Relaxed structures: Zn5S2Se3

In Zn5S2Se3, every Zn atom was replaced by Mg, Cd or Hg. Each began in the structure of Zn5S2Se3, and the atoms and the lattice relaxed within its symmetry.

Zn5S2Se3 (Imm2), relaxed in SOGGA (VASP):
{"group": "Imm2", "cell": {"a": 3.892, "b": 19.47, "c": 5.504}, "sites": [["S", "4d", 0, 0.402, 0.7485], ["Se", "2a", 0, 0, 0.7513], ["Se", "4d", 0, 0.1999, 0.751], ["Zn", "2b", 0, 0.5, 0.9895], ["Zn", "4d", 0, 0.1002, 0.0146], ["Zn", "4d", 0, 0.305, 0.9904]]}

Zn5S2Se3 (Imm2), relaxed in PBEsol+D3 (SIESTA):
{"group": "Imm2", "cell": {"a": 3.898, "b": 19.495, "c": 5.514}, "sites": [["S", "4d", 0, 0.0977, 0.7474], ["Se", "2b", 0, 0.5, 0.7507], ["Se", "4d", 0, 0.2998, 0.7522], ["Zn", "2a", 0, 0, 0.9874], ["Zn", "4d", 0, 0.194, 0.9907], ["Zn", "4d", 0, 0.3998, 0.0156]]}

Mg5S2Se3 (Imm2), relaxed in PBEsol (our DFT code):
{"group": "Imm2", "cell": {"a": 4.117, "b": 20.591, "c": 5.817}, "sites": [["Mg", "2a", 0, 0, 0.9898], ["Mg", "4d", 0, 0.1955, 0.9907], ["Mg", "4d", 0, 0.4, 0.0144], ["S", "4d", 0, 0.0981, 0.7485], ["Se", "2b", 0, 0.5, 0.7512], ["Se", "4d", 0, 0.3003, 0.751]]}

Mg5S2Se3 (Imm2), relaxed in SOGGA (VASP):
{"group": "Imm2", "cell": {"a": 4.108, "b": 20.548, "c": 5.803}, "sites": [["Mg", "2b", 0, 0.5, 0.9896], ["Mg", "4d", 0, 0.1, 0.0146], ["Mg", "4d", 0, 0.3046, 0.9905], ["S", "4d", 0, 0.402, 0.7483], ["Se", "2a", 0, 0, 0.7513], ["Se", "4d", 0, 0.1997, 0.7511]]}

Cd5S2Se3 (Imm2), relaxed in SOGGA (VASP):
{"group": "Imm2", "cell": {"a": 4.218, "b": 21.093, "c": 5.961}, "sites": [["Cd", "2b", 0, 0.5, 0.9914], ["Cd", "4d", 0, 0.1003, 0.013], ["Cd", "4d", 0, 0.3046, 0.9913], ["S", "4d", 0, 0.4019, 0.748], ["Se", "2a", 0, 0, 0.7517], ["Se", "4d", 0, 0.2, 0.7511]]}

Hg5S2Se3 (Imm2), relaxed in SOGGA (VASP):
{"group": "Imm2", "cell": {"a": 4.252, "b": 21.277, "c": 6.01}, "sites": [["Hg", "2b", 0, 0.5, 0.0074], ["Hg", "4d", 0, 0.1011, 0.9887], ["Hg", "4d", 0, 0.306, 0.0077], ["S", "4d", 0, 0.4022, 0.2529], ["Se", "2a", 0, 0, 0.2475], ["Se", "4d", 0, 0.2008, 0.2482]]}

Hg5S2Se3 (Imm2), relaxed in PBEsol+D3 (SIESTA):
{"group": "Imm2", "cell": {"a": 4.238, "b": 21.15, "c": 5.947}, "sites": [["Hg", "2a", 0, 0, 0.0063], ["Hg", "4d", 0, 0.1845, 0.9925], ["Hg", "4d", 0, 0.3945, 0.9975], ["S", "4d", 0, 0.0957, 0.2636], ["Se", "2b", 0, 0.5, 0.2449], ["Se", "4d", 0, 0.2929, 0.2458]]}
